Relaxed structures: Ga8PAs4Sb3

One point defect at a time was put into Ga8PAs4Sb3: Ga vacancy (site 5 of 8); P-on-Sb antisite (site 1 of 3); As interstitial. The perfect cell has 48 atoms. Its lattice was held, and the atoms relaxed.

A neutral Ga vacancy (site 5 of 8) in Ga8PAs4Sb3 (R3m), 48-atom cell, relaxed in r2SCAN:
47
Lattice="6.1741 -3.5646 0 0 7.1292 0 -2.058 1.1882 26.906" pbc="T T T"
As 0.002 -0.001 2.309
As 4.114 -0.001 2.309
As 2.058 3.567 2.309
Ga 2.058 -1.188 3.104
Ga 0 2.376 3.088
Ga 4.116 2.376 3.088
Sb 0.001 2.376 5.739
Sb 4.117 2.376 5.739
Sb 2.059 -1.189 5.762
Ga 4.126 -2.382 6.779
Ga 2.059 1.198 6.779
Ga -0.008 4.747 6.779
As 4.124 -2.381 9.215
As 2.059 1.195 9.214
As -0.005 4.748 9.214
Ga 0.009 -0.005 10.031
Ga 4.11 -0.005 10.032
Ga 2.059 3.572 10.032
Sb 0.324 -0.187 12.671
Sb 3.794 -0.188 12.671
Sb 2.06 3.937 12.671
Ga 0.002 2.376 13.483
Ga 4.118 2.375 13.483
Sb 2.057 -1.187 15.893
Sb -0.001 2.378 16.167
Sb 4.114 2.376 16.167
Ga 4.027 -2.325 17.201
Ga 2.058 1.082 17.202
Ga 0.092 4.806 17.202
P 4.112 -2.374 19.56
P 2.056 1.186 19.56
P 0.001 4.755 19.56
Ga 0 0 20.264
Ga 4.114 0 20.263
Ga 2.057 3.567 20.263
As -0.002 0.001 22.73
As 4.116 0.001 22.729
As 2.057 3.564 22.729
Ga 2.057 -1.188 23.506
Ga -0.001 2.377 23.509
Ga 4.115 2.377 23.509
As 2.058 -1.188 25.97
As -0.001 2.378 25.972
As 4.114 2.376 25.972
Ga 4.116 -2.377 26.75
Ga 2.056 1.188 26.75
Ga 0 4.755 26.75

A neutral Ga vacancy (site 5 of 8) in Ga8PAs4Sb3 (R3m), 48-atom cell, relaxed in PBEsol:
47
Lattice="6.1606 -3.5568 0 0 7.1136 0 -2.0535 1.1856 26.8321" pbc="T T T"
As 0.002 -0.001 2.31
As 4.105 -0.002 2.31
As 2.054 3.56 2.31
Ga 2.053 -1.186 3.107
Ga 0 2.371 3.087
Ga 4.107 2.371 3.087
Sb 0.001 2.371 5.737
Sb 4.107 2.371 5.737
Sb 2.054 -1.186 5.765
Ga 4.119 -2.378 6.787
Ga 2.054 1.197 6.788
Ga -0.01 4.736 6.788
As 4.115 -2.376 9.226
As 2.054 1.194 9.227
As -0.007 4.738 9.227
Ga 0.01 -0.006 10.042
Ga 4.098 -0.006 10.041
Ga 2.054 3.567 10.041
Sb 0.356 -0.206 12.681
Sb 3.754 -0.208 12.679
Sb 2.057 3.966 12.679
Ga 0.003 2.371 13.427
Ga 4.109 2.369 13.427
Sb 2.052 -1.185 15.766
Sb -0.001 2.372 16.103
Sb 4.106 2.371 16.103
Ga 4.007 -2.314 17.124
Ga 2.053 1.07 17.125
Ga 0.099 4.801 17.125
P 4.099 -2.367 19.483
P 2.052 1.178 19.485
P 0.006 4.747 19.485
Ga -0.001 0.001 20.178
Ga 4.107 0 20.178
Ga 2.053 3.557 20.178
As -0.004 0.002 22.648
As 4.109 0.002 22.647
As 2.053 3.554 22.647
Ga 2.053 -1.185 23.423
Ga -0.001 2.372 23.43
Ga 4.106 2.371 23.43
As 2.054 -1.186 25.891
As -0.001 2.373 25.896
As 4.105 2.371 25.896
Ga 4.107 -2.371 26.674
Ga 2.051 1.184 26.674
Ga 0 4.745 26.674

A neutral P-on-Sb antisite (site 1 of 3) in Ga8PAs4Sb3 (R3m), 48-atom cell, relaxed in r2SCAN:
48
Lattice="6.1741 -3.5646 0 0 7.1292 0 -2.058 1.1882 26.906" pbc="T T T"
As 4.116 0.023 2.379
As 2.078 3.553 2.379
As -0.02 7.118 2.379
Ga 2.058 -1.188 3.112
Ga 0 2.376 3.112
Ga 4.116 2.376 3.286
Sb 2.058 -1.188 5.742
Sb 0 2.376 5.742
P 4.116 2.376 5.738
Ga 2.211 1.277 6.618
Ga 4.116 4.576 6.618
Ga -0.153 4.841 6.618
As 2.081 1.202 9.087
As 4.116 4.726 9.087
As -0.023 4.766 9.087
Ga 0.007 0.004 9.879
Ga 4.116 -0.008 9.879
Ga 2.051 3.569 9.879
Sb 0.011 0.006 12.548
Sb 4.116 -0.013 12.548
Sb 2.047 3.571 12.549
Ga 4.116 2.376 13.535
Ga 2.058 -1.188 13.57
Ga 0 2.376 13.57
Sb 2.058 -1.188 16.208
Sb 0 2.376 16.208
Sb 4.117 2.376 16.184
Ga 2.063 1.192 17.217
Ga 4.116 4.747 17.217
Ga -0.004 4.755 17.217
P 2.06 1.19 19.58
P -0.001 4.753 19.58
P 4.116 4.751 19.58
Ga 0 0 20.292
Ga 4.116 0 20.292
Ga 2.058 3.565 20.298
As 0.001 0 22.76
As 4.116 -0.001 22.76
As 2.058 3.565 22.77
Ga 2.058 -1.184 23.556
Ga -0.003 2.374 23.556
Ga 4.12 2.374 23.554
As 2.058 -1.176 26.024
As -0.011 2.37 26.024
As 4.127 2.37 26.023
Ga 2.058 1.21 26.814
Ga 0.019 4.742 26.814
Ga 4.097 4.742 26.814

A neutral P-on-Sb antisite (site 1 of 3) in Ga8PAs4Sb3 (R3m), 48-atom cell, relaxed in PBEsol:
48
Lattice="6.1606 -3.5568 0 0 7.1136 0 -2.0535 1.1856 26.8321" pbc="T T T"
As 4.107 0.025 2.371
As 2.075 3.545 2.371
As -0.021 7.101 2.371
Ga 2.054 -1.186 3.095
Ga 0 2.371 3.095
Ga 4.107 2.371 3.272
Sb 2.053 -1.185 5.721
Sb 0 2.371 5.721
P 4.107 2.371 5.714
Ga 2.208 1.275 6.592
Ga 4.107 4.564 6.592
Ga -0.155 4.832 6.592
As 2.075 1.199 9.059
As 4.106 4.717 9.059
As -0.023 4.756 9.059
Ga 0.007 0.005 9.844
Ga 4.107 -0.009 9.844
Ga 2.045 3.562 9.844
Sb 0.012 0.007 12.508
Sb 4.107 -0.014 12.508
Sb 2.041 3.564 12.509
Ga 2.054 -1.185 13.541
Ga 0 2.371 13.541
Ga 4.107 2.371 13.502
Sb 4.108 2.371 16.141
Sb 2.054 -1.185 16.168
Sb 0 2.371 16.168
Ga 2.059 1.19 17.19
Ga -0.004 4.745 17.19
Ga 4.106 4.735 17.19
P 2.056 1.187 19.543
P -0.001 4.743 19.543
P 4.107 4.74 19.543
Ga 0.001 0 20.237
Ga 4.107 -0.001 20.237
Ga 2.053 3.557 20.245
As 0.001 0 22.702
As 4.107 -0.001 22.702
As 2.053 3.557 22.714
Ga 2.054 -1.181 23.485
Ga -0.004 2.369 23.485
Ga 4.111 2.369 23.483
As 4.119 2.365 25.95
As 2.053 -1.172 25.951
As -0.012 2.365 25.951
Ga 2.054 1.208 26.733
Ga 0.019 4.731 26.733
Ga 4.088 4.731 26.733

A neutral As interstitial in Ga8PAs4Sb3 (R3m), 48-atom cell, relaxed in r2SCAN:
49
Lattice="6.1741 -3.5646 0 0 7.1292 0 -2.058 1.1882 26.906" pbc="T T T"
As 4.044 0.012 2.275
As 1.983 3.572 2.275
As -0.079 7.142 2.27
Ga -0.082 2.389 3.041
Ga 4.036 2.392 3.041
Ga 1.971 5.958 3.011
Sb 1.952 5.969 5.637
Sb -0.112 2.415 5.684
Sb 3.997 2.404 5.684
Ga 1.933 1.204 6.639
Ga -0.105 4.803 6.64
Ga 4.007 4.783 6.646
As 3.287 5.199 8.936
As 1.774 1.374 9.07
As -0.332 4.857 9.07
Ga 3.773 0.332 9.91
Ga 1.57 3.646 9.909
Ga 0.256 6.949 10.181
As 4.487 4.505 10.858
Sb 4.318 -0.162 12.516
Sb 2.27 3.42 12.516
Sb 0.388 6.872 12.845
Ga 0.237 2.218 13.643
Ga 4.342 2.199 13.642
Ga 2.443 5.684 13.79
Sb 0.108 2.276 16.274
Sb 4.228 2.284 16.273
Sb 2.22 5.814 16.367
Ga 2.173 1.102 17.281
Ga 0.103 4.647 17.281
Ga 4.267 4.632 17.345
P 2.141 1.107 19.629
P 0.083 4.671 19.629
P 4.215 4.662 19.674
Ga 4.195 -0.074 20.318
Ga 2.133 3.483 20.318
Ga 0.087 7.046 20.33
As 4.149 -0.051 22.767
As 2.089 3.512 22.767
As 0.039 7.074 22.774
Ga 0.026 2.327 23.528
Ga 4.143 2.328 23.528
Ga 2.086 5.891 23.531
As -0.02 2.353 25.974
As 4.098 2.356 25.974
As 2.037 5.92 25.975
Ga 2.034 1.172 26.733
Ga -0.027 4.732 26.733
Ga 4.086 4.737 26.731

A neutral As interstitial in Ga8PAs4Sb3 (R3m), 48-atom cell, relaxed in PBEsol:
49
Lattice="6.1606 -3.5568 0 0 7.1136 0 -2.0535 1.1856 26.8321" pbc="T T T"
As 4.038 0.01 2.267
As 1.981 3.561 2.267
As -0.074 7.123 2.265
Ga -0.08 2.38 3.02
Ga 4.031 2.386 3.02
Ga 1.974 5.941 2.995
Sb 1.98 5.937 5.621
Sb -0.098 2.4 5.66
Sb 4.006 2.391 5.66
Ga 1.946 1.188 6.608
Ga -0.084 4.785 6.609
Ga 4.029 4.754 6.65
As 3.239 5.21 8.914
As 1.735 1.393 9.03
As -0.368 4.865 9.031
Ga 3.727 0.354 9.887
Ga 1.528 3.659 9.887
Ga 0.231 6.947 10.141
As 4.44 4.517 10.87
Sb 4.323 -0.162 12.468
Sb 2.273 3.402 12.468
Sb 0.407 6.846 12.793
Ga 0.239 2.2 13.61
Ga 4.347 2.201 13.609
Ga 2.466 5.657 13.765
Sb 0.101 2.269 16.229
Sb 4.217 2.285 16.229
Sb 2.212 5.803 16.332
Ga 2.165 1.104 17.242
Ga 0.098 4.636 17.242
Ga 4.256 4.623 17.317
P 2.135 1.106 19.584
P 0.081 4.662 19.584
P 4.203 4.654 19.64
Ga 4.185 -0.072 20.265
Ga 2.126 3.476 20.265
Ga 0.088 7.03 20.276
As 4.141 -0.05 22.71
As 2.085 3.503 22.71
As 0.041 7.057 22.717
Ga 0.028 2.321 23.457
Ga 4.136 2.323 23.457
Ga 2.085 5.877 23.462
As -0.016 2.345 25.901
As 4.093 2.349 25.901
As 2.037 5.904 25.905
Ga 2.034 1.167 26.651
Ga -0.022 4.719 26.651
Ga 4.083 4.723 26.651
